Relaxed structures: GaAlB2N4

Biaxial strain was applied to GaAlB2N4 in the (001) plane. Positive strain is tensile. Indices refer to the conventional cell of the ordered crystal (Cm). The atoms and the rest of the lattice relaxed, so that the only stress is the imposed one.

GaAlB2N4 (Cm), -2.4% biaxial strain in the (001) plane, relaxed in PBEsol (VASP):
{"group": "Cm", "cell": {"a": 10.258, "b": 2.759, "c": 5.032, "beta": 116.43}, "sites": [["Al", "2a", 0.0062, 0.5, 0.1747], ["B", "2a", 0.2525, 0, 0.6006], ["B", "2a", 0.4943, 0.5, 0.6583], ["Ga", "2a", 0.2436, 0.5, 0.0792], ["N", "2a", 0.042, 0.5, 0.8434], ["N", "2a", 0.0752, 0, 0.4425], ["N", "2a", 0.3122, 0, 0.9365], ["N", "2a", 0.3139, 0.5, 0.5047]]}

GaAlB2N4 (Cm), -1.2% biaxial strain in the (001) plane, relaxed in PBEsol (VASP):
{"group": "Cm", "cell": {"a": 10.384, "b": 2.793, "c": 5.023, "beta": 116.94}, "sites": [["Al", "2a", 0.4936, 0, 0.8248], ["B", "2a", 0.006, 0, 0.3421], ["B", "2a", 0.2474, 0.5, 0.399], ["Ga", "2a", 0.2565, 0, 0.9233], ["N", "2a", 0.1862, 0, 0.495], ["N", "2a", 0.1877, 0.5, 0.0615], ["N", "2a", 0.4247, 0.5, 0.558], ["N", "2a", 0.458, 0, 0.1564]]}

GaAlB2N4 (Cm), +1.2% biaxial strain in the (001) plane, relaxed in PBEsol (VASP):
{"group": "Cm", "cell": {"a": 10.637, "b": 2.86, "c": 5.007, "beta": 117.97}, "sites": [["Al", "2a", 0.4934, 0, 0.8242], ["B", "2a", 0.0066, 0, 0.3427], ["B", "2a", 0.2473, 0.5, 0.3981], ["Ga", "2a", 0.2568, 0, 0.9277], ["N", "2a", 0.186, 0, 0.4938], ["N", "2a", 0.1875, 0.5, 0.0575], ["N", "2a", 0.4246, 0.5, 0.5596], ["N", "2a", 0.4578, 0, 0.1563]]}

GaAlB2N4 (Cm), +2.4% biaxial strain in the (001) plane, relaxed in PBEsol (VASP):
{"group": "Cm", "cell": {"a": 10.636, "b": 2.894, "c": 4.999, "beta": 117.21}, "sites": [["Al", "2a", 0.0067, 0.5, 0.8374], ["B", "2a", 0.2526, 0, 0.9028], ["B", "2a", 0.493, 0.5, 0.329], ["Ga", "2a", 0.2431, 0.5, 0.4159], ["N", "2a", 0.0424, 0.5, 0.2412], ["N", "2a", 0.0755, 0, 0.7118], ["N", "2a", 0.3125, 0, 0.6805], ["N", "2a", 0.3142, 0.5, 0.1214]]}

GaAlB2N4 (Cm), +2.4% biaxial strain in the (001) plane, other dimensions held, relaxed in PBEsol (VASP):
{"group": "Cm", "cell": {"a": 10.749, "b": 2.894, "c": 5.041, "beta": 117.88}, "sites": [["Al", "2a", 0.0062, 0.5, 0.8368], ["B", "2a", 0.2529, 0, 0.9029], ["B", "2a", 0.4936, 0.5, 0.3296], ["Ga", "2a", 0.2431, 0.5, 0.4151], ["N", "2a", 0.0426, 0.5, 0.2407], ["N", "2a", 0.0751, 0, 0.7109], ["N", "2a", 0.3122, 0, 0.6817], ["N", "2a", 0.3143, 0.5, 0.1223]]}
